Relaxed structures: AlSc2N3

In AlSc2N3, every Sc atom was replaced by Ga or In. Each began in the structure of AlSc2N3, and the atoms and the lattice relaxed within its symmetry.

AlIn2N3 (P-3m1), held on the lattice of AlSc2N3, relaxed in PBE (Quantum ESPRESSO):
{"group": "P-3m1", "cell": {"a": 3.103, "c": 7.545}, "sites": [["Al", "1b", 0, 0, 0.5], ["In", "2d", "1/3", "2/3", 0.8228], ["N", "1a", 0, 0, 0], ["N", "2d", "1/3", "2/3", 0.36]]}
